Relaxed structures: MnGa2Al6

The Mn and Ga atoms of MnGa2Al6 were arranged in different patterns on the sites that they share. All patterns used one cell of 18 atoms with 6 of these sites, and the atoms and the lattice relaxed.

MnGa2Al6 (P-62m), P-62m order with 0% unlike pairs, relaxed in r2SCAN (our DFT code):
{"group": "P-62m", "cell": {"a": 7.114, "c": 3.159}, "sites": [["Al", "3f", 0, 0.3595, 0], ["Al", "3g", 0, 0.7386, 0.5], ["Ga", "2d", "1/3", "2/3", 0.5], ["Mn", "1a", 0, 0, 0]]}

MnGa2Al6 (P-62m), P-62m order with 0% unlike pairs, relaxed in PBEsol (our DFT code):
{"group": "P-62m", "cell": {"a": 7.101, "c": 3.183}, "sites": [["Al", "3f", 0, 0.3599, 0], ["Al", "3g", 0, 0.7388, 0.5], ["Ga", "2d", "1/3", "2/3", 0.5], ["Mn", "1a", 0, 0, 0]]}

MnGa2Al6 (P-62m), P-62m order with 0% unlike pairs, relaxed in SOGGA (VASP):
{"group": "P-62m", "cell": {"a": 7.097, "c": 3.156}, "sites": [["Al", "3f", 0, 0.361, 0], ["Al", "3g", 0, 0.7376, 0.5], ["Ga", "2d", "1/3", "2/3", 0.5], ["Mn", "1a", 0, 0, 0]]}

MnGa2Al6 (P-62m), P-62m order with 67% unlike pairs, not the ground state, relaxed in r2SCAN (our DFT code) (doubtful):
{"group": "P-62m", "cell": {"a": 7.487, "c": 5.552}, "sites": [["Al", "3f", 0, 0.7212, 0], ["Al", "3g", 0, 0.6858, 0.5], ["Al", "6i", 0, 0.3783, 0.2589], ["Ga", "2c", "1/3", "2/3", 0], ["Ga", "2e", 0, 0, 0.2733], ["Mn", "2d", "1/3", "2/3", 0.5]]}

MnGa2Al6 (P-62m), P-62m order with 67% unlike pairs, not the ground state, relaxed in PBEsol (our DFT code) (doubtful):
{"group": "P-62m", "cell": {"a": 7.501, "c": 5.565}, "sites": [["Al", "3f", 0, 0.7217, 0], ["Al", "3g", 0, 0.6856, 0.5], ["Al", "6i", 0, 0.3786, 0.2589], ["Ga", "2c", "1/3", "2/3", 0], ["Ga", "2e", 0, 0, 0.2738], ["Mn", "2d", "1/3", "2/3", 0.5]]}

MnGa2Al6 (P-62m), P-62m order with 67% unlike pairs, not the ground state, relaxed in SOGGA (VASP) (doubtful):
{"group": "P-62m", "cell": {"a": 7.485, "c": 5.542}, "sites": [["Al", "3f", 0, 0.6857, 0], ["Al", "3g", 0, 0.72, 0.5], ["Al", "6i", 0, 0.3773, 0.2415], ["Ga", "2d", "1/3", "2/3", 0.5], ["Ga", "2e", 0, 0, 0.2276], ["Mn", "2c", "1/3", "2/3", 0]]}

MnGa2Al6 (P-62c), relaxed in PBEsol (our DFT code):
{"group": "P-62c", "cell": {"a": 7.084, "c": 6.341}, "sites": [["Al", "6g", 0, 0.3837, 0], ["Al", "6h", 0.0194, 0.7169, 0.25], ["Ga", "2a", 0, 0, 0], ["Ga", "2d", "1/3", "2/3", 0.75], ["Mn", "2c", "1/3", "2/3", 0.25]]}

MnGa2Al6 (P-62c), relaxed in SOGGA (VASP):
{"group": "P-62c", "cell": {"a": 7.088, "c": 6.272}, "sites": [["Al", "6g", 0, 0.3825, 0], ["Al", "6h", 0.018, 0.7156, 0.25], ["Ga", "2a", 0, 0, 0], ["Ga", "2d", "1/3", "2/3", 0.75], ["Mn", "2c", "1/3", "2/3", 0.25]]}

MnGa2Al6 (P-6), relaxed in r2SCAN (our DFT code):
{"group": "P-6", "cell": {"a": 7.155, "c": 3.171}, "sites": [["Al", "3j", 0.0242, 0.2814, 0], ["Al", "3k", 0.3692, 0.3302, 0.5], ["Ga", "1d", "1/3", "2/3", 0.5], ["Ga", "1e", "2/3", "1/3", 0], ["Mn", "1b", 0, 0, 0.5]]}

MnGa2Al6 (P-6), relaxed in PBEsol (our DFT code):
{"group": "P-6", "cell": {"a": 7.149, "c": 3.189}, "sites": [["Al", "3j", 0.0254, 0.2818, 0], ["Al", "3k", 0.3698, 0.3295, 0.5], ["Ga", "1d", "1/3", "2/3", 0.5], ["Ga", "1e", "2/3", "1/3", 0], ["Mn", "1b", 0, 0, 0.5]]}

MnGa2Al6 (P-6), relaxed in SOGGA (VASP):
{"group": "P-6", "cell": {"a": 7.137, "c": 3.163}, "sites": [["Al", "3j", 0.2849, 0.0265, 0], ["Al", "3k", 0.0407, 0.6704, 0.5], ["Ga", "1c", "1/3", "2/3", 0], ["Ga", "1f", "2/3", "1/3", 0.5], ["Mn", "1b", 0, 0, 0.5]]}
